Relaxed structures: Pb2HfTiO6

One point defect at a time was put into Pb2HfTiO6: Pb vacancy; Hf-on-Pb antisite. The perfect cell has 30 atoms. Its lattice was held, and the atoms relaxed.

Pb2HfTiO6 (Amm2), relaxed in PBEsol (VASP):
{"group": "Amm2", "cell": {"a": 7.922, "b": 5.733, "c": 5.874}, "sites": [["Hf", "2a", 0, 0, 0.5021], ["O", "4c", 0.2606, 0, 0.4635], ["O", "4d", 0, 0.237, 0.2263], ["O", "4e", 0.5, 0.2485, 0.2208], ["Pb", "4c", 0.2586, 0, 0.0543], ["Ti", "2b", 0.5, 0, 0.5278]]}

A neutral Pb vacancy in Pb2HfTiO6 (Amm2), 30-atom cell, relaxed in PBEsol (VASP):
29
Lattice="0 0 -5.8743 -7.9222 0 0 0 8.5999 2.9371" pbc="T T T"
Pb -5.864 0 -5.476
O -7.673 1.444 -4.471
O -4.143 1.67 -4.396
O -5.878 5.421 -3.199
O -2.069 5.834 -3.205
O -5.819 0 -3.114
Hf -0.061 0 -2.961
Hf -0.034 5.766 -2.955
O -2.094 0 -2.938
Ti -3.944 5.772 -2.836
Pb -2.046 2.879 -2.677
Ti -3.985 0 -2.635
Pb -5.853 2.807 -2.646
O -3.838 4.155 -1.889
O -0.197 4.192 -1.697
O -7.688 1.488 -1.604
O -4.137 1.446 -1.498
O -4.143 6.93 -1.459
O -7.673 7.156 -1.534
O -2.069 2.765 -0.267
O -5.878 3.179 -0.262
Hf -0.034 2.834 -0.018
Ti -3.944 2.827 0.101
Pb -2.046 5.721 0.26
Pb -5.853 5.793 0.291
O -3.838 4.445 1.048
O -0.197 4.408 1.24
O -7.688 7.112 1.333
O -4.137 7.154 1.439
